Computed properties of CdHg2Zn5Te8 (Pm)

CdHg2Zn5Te8 was built from Hg3Zn5S8 (Pm; itself made from ZnS by substitution) by replacing 33.3% of the Hg by Cd in an ordered pattern, then replacing S by Te.

LDA: plane-wave DFT (VASP), gave the structure
PBE0@PBE: hybrid DFT (GPAW), at the LDA geometry
PET-OMat-S: machine-learned potential, relaxed for itself

Computing times, on virtual CPUs of a shared server
Method | k-points | One run
LDA (VASP) | 3×6×2 | not given
GLLB-SC (GPAW) | 3×6×2 | 2.6 min on 6 CPUs
PBE0@PBE (GPAW) | 2×3×1 | 2.3 min on 6 CPUs
PET-OMat-S | n/a | under 1 s on 1 CPU
One run is the wall time to compute the 16-atom cell from scratch, at fixed geometry with those k-points, plus any analysis of its bands, orbitals and charges, which differs between methods.

Spin-orbit coupling is left out of the properties listed below, though the crystal holds Hg and Te.

Monoclinic, Pm (No. 6), with a = 7.553 Å, b = 4.344 Å, c = 14.308 Å, β = 90.0°
Te 1b (0.351, 1/2, 0.1819), 1a (0.149, 0, 0.4385), 1b (0.348, 1/2, 0.6929), 1a (0.165, 0, 0.9503), 1a (0.817, 0, 0.1822), 1b (0.684, 1/2, 0.4314), 1a (0.816, 0, 0.6844), 1b (0.670, 1/2, 0.9359)
Zn 1b (0.340, 1/2, 0.9993), 1a (0.829, 0, 0.9995), 1b (0.671, 1/2, 0.2483), 1a (0.828, 0, 0.5009), 1b (0.670, 1/2, 0.7528)
Cd 1a (0.162, 0, 0.2457)
Hg 1b (0.342, 1/2, 0.4999), 1a (0.157, 0, 0.7562)

Property | Method and value
Band gap (eV) | LDA gives 0.46, PBE0@PBE gives 2.17
Formation energy (eV/atom) | LDA gives −0.304, PET-OMat-S gives −0.379
Volume per atom (Å³) | LDA gives 29.34, PET-OMat-S gives 32.11
Bulk modulus (GPa) | PET-OMat-S gives 38
Harmonic-mean electron mass (m_e) | LDA gives 0.050

In LDA the gap is direct; the valence edge is mainly Te p; the conduction edge is mainly Te s and Zn s.

At 0 K, PET-OMat-S finds no imaginary vibration in a supercell of 32 atoms.